Relaxed structures: MgAgCu

In MgAgCu, every Mg atom was replaced by Al or Cd. Each began in the structure of MgAgCu, and the atoms and the lattice relaxed within its symmetry.

AlAgCu (Imma), held on the lattice of MgAgCu, relaxed in PBEsol (GPAW):
{"group": "Imma", "cell": {"a": 4.97, "b": 5.457, "c": 7.219}, "sites": [["Ag", "4a", 0, 0, 0], ["Al", "4e", 0, 0.25, 0.3968], ["Cu", "4d", 0.25, 0.25, 0.75]]}
